Relaxed structures: HfO2

In HfO2, every O atom was replaced by S or Se. Each began in the structure of HfO2, and the atoms and the lattice relaxed within its symmetry.

HfO2 (P21/c), relaxed in PBEsol (VASP):
{"group": "P2_1/c", "cell": {"a": 5.078, "b": 5.157, "c": 5.246, "beta": 99.65}, "sites": [["Hf", "4e", 0.2773, 0.0427, 0.2077], ["O", "4e", 0.0713, 0.1625, 0.8405], ["O", "4e", 0.447, 0.7418, 0.9807]]}

HfS2 (P21/c), relaxed in PBEsol (VASP):
{"group": "P2_1/c", "cell": {"a": 5.976, "b": 6.305, "c": 6.247, "beta": 98.85}, "sites": [["Hf", "4e", 0.2897, 0.059, 0.1992], ["S", "4e", 0.0832, 0.1328, 0.8148], ["S", "4e", 0.4226, 0.7283, 0.9958]]}

HfSe2 (P21/c), relaxed in PBEsol (VASP):
{"group": "P2_1/c", "cell": {"a": 6.234, "b": 6.641, "c": 6.52, "beta": 97.99}, "sites": [["Hf", "4e", 0.2898, 0.0591, 0.1954], ["Se", "4e", 0.0874, 0.1255, 0.8076], ["Se", "4e", 0.4197, 0.7236, 0.0003]]}
